Relaxed structures: Li4HgP2

In Li4HgP2, one Li atom in 16 (6-fold site) was replaced by Mg, Mn or Zn. All runs used one cell of 28 atoms, in which the atoms and the lattice relaxed.

Mg substituting for Li (6-fold site) in Li4HgP2 (R-3m), 1 in 16, relaxed in r2SCAN (VASP):
{"group": "R3m", "cell": {"a": 8.644, "c": 24.42}, "sites": [["Hg", "3a", 0, 0, 0.9994], ["Hg", "9b", 0.1682, 0.3364, 0.332], ["Li", "3a", 0, 0, 0.2056], ["Li", "3a", 0, 0, 0.5861], ["Li", "3a", 0, 0, 0.7989], ["Li", "9b", 0.0018, 0.5009, 0.2056], ["Li", "9b", 0.0122, 0.5061, 0.7984], ["Li", "9b", 0.1669, 0.3339, 0.9177], ["Li", "9b", 0.1671, 0.3342, 0.7465], ["Mg", "3a", 0, 0, 0.4132], ["P", "3a", 0, 0, 0.0979], ["P", "3a", 0, 0, 0.9013], ["P", "9b", 0.0008, 0.5004, 0.0981], ["P", "9b", 0.167, 0.334, 0.2341]]}

Mg substituting for Li (6-fold site) in Li4HgP2 (R-3m), 1 in 16, relaxed in PBEsol (VASP):
{"group": "R3m", "cell": {"a": 8.614, "c": 24.194}, "sites": [["Hg", "3a", 0, 0, 0.9996], ["Hg", "9b", 0.1687, 0.3374, 0.3322], ["Li", "3a", 0, 0, 0.2058], ["Li", "3a", 0, 0, 0.5863], ["Li", "3a", 0, 0, 0.7982], ["Li", "9b", 0.0008, 0.5004, 0.2063], ["Li", "9b", 0.0113, 0.5057, 0.7977], ["Li", "9b", 0.1671, 0.3343, 0.9181], ["Li", "9b", 0.1677, 0.3353, 0.7458], ["Mg", "3a", 0, 0, 0.4123], ["P", "3a", 0, 0, 0.0986], ["P", "3a", 0, 0, 0.9009], ["P", "9b", 0.1669, 0.3337, 0.4322], ["P", "9b", 0.167, 0.334, 0.2337]]}

Mn substituting for Li (6-fold site) in Li4HgP2 (R-3m), 1 in 16, spin-polarized, relaxed in r2SCAN (VASP):
{"group": "R3m", "cell": {"a": 8.61, "c": 24.463}, "sites": [["Hg", "3a", 0, 0, 0.9973], ["Hg", "9b", 0.054, 0.527, 0.9996], ["Li", "3a", 0, 0, 0.2039], ["Li", "3a", 0, 0, 0.5924], ["Li", "3a", 0, 0, 0.7971], ["Li", "9b", 0.0005, 0.5002, 0.5793], ["Li", "9b", 0.0009, 0.5005, 0.4129], ["Li", "9b", 0.0082, 0.5041, 0.2056], ["Li", "9b", 0.0121, 0.506, 0.7988], ["Mn", "3a", 0, 0, 0.4213], ["P", "3a", 0, 0, 0.0954], ["P", "3a", 0, 0, 0.8994], ["P", "9b", 0.0066, 0.5033, 0.0993], ["P", "9b", 0.1671, 0.3342, 0.2356]]}

Mn substituting for Li (6-fold site) in Li4HgP2 (R-3m), 1 in 16, spin-polarized, relaxed in PBEsol (VASP):
{"group": "R3m", "cell": {"a": 8.543, "c": 24.213}, "sites": [["Hg", "3a", 0, 0, 0.9963], ["Hg", "9b", 0.0663, 0.5331, 0], ["Li", "3a", 0, 0, 0.2042], ["Li", "3a", 0, 0, 0.596], ["Li", "3a", 0, 0, 0.796], ["Li", "9b", 0.0014, 0.5007, 0.5788], ["Li", "9b", 0.0021, 0.5011, 0.4108], ["Li", "9b", 0.0108, 0.5054, 0.2064], ["Li", "9b", 0.0127, 0.5063, 0.7985], ["Mn", "3a", 0, 0, 0.4226], ["P", "3a", 0, 0, 0.095], ["P", "3a", 0, 0, 0.8977], ["P", "9b", 0.0113, 0.5057, 0.1002], ["P", "9b", 0.1675, 0.335, 0.236]]}

Zn substituting for Li (6-fold site) in Li4HgP2 (R-3m), 1 in 16, relaxed in r2SCAN (VASP):
{"group": "R3m", "cell": {"a": 8.581, "c": 24.424}, "sites": [["Hg", "3a", 0, 0, 0.9986], ["Hg", "9b", 0.1676, 0.3352, 0.3317], ["Li", "3a", 0, 0, 0.2048], ["Li", "3a", 0, 0, 0.5864], ["Li", "3a", 0, 0, 0.7998], ["Li", "9b", 0.0019, 0.5009, 0.2053], ["Li", "9b", 0.0114, 0.5057, 0.7969], ["Li", "9b", 0.1668, 0.3337, 0.9175], ["Li", "9b", 0.1682, 0.3364, 0.7456], ["P", "3a", 0, 0, 0.097], ["P", "3a", 0, 0, 0.9006], ["P", "9b", 0.0002, 0.5001, 0.9004], ["P", "9b", 0.01, 0.505, 0.0976], ["Zn", "3a", 0, 0, 0.4278]]}

Zn substituting for Li (6-fold site) in Li4HgP2 (R-3m), 1 in 16, relaxed in PBEsol (VASP):
{"group": "R3m", "cell": {"a": 8.552, "c": 24.211}, "sites": [["Hg", "3a", 0, 0, 0.9988], ["Hg", "9b", 0.1677, 0.3353, 0.3318], ["Li", "3a", 0, 0, 0.2053], ["Li", "3a", 0, 0, 0.5862], ["Li", "3a", 0, 0, 0.7993], ["Li", "9b", 0.0012, 0.5006, 0.2057], ["Li", "9b", 0.0107, 0.5054, 0.7965], ["Li", "9b", 0.1671, 0.3342, 0.9178], ["Li", "9b", 0.168, 0.336, 0.7448], ["P", "3a", 0, 0, 0.0977], ["P", "3a", 0, 0, 0.9003], ["P", "9b", 0, 0.5, 0.9], ["P", "9b", 0.0096, 0.5048, 0.0981], ["Zn", "3a", 0, 0, 0.4284]]}
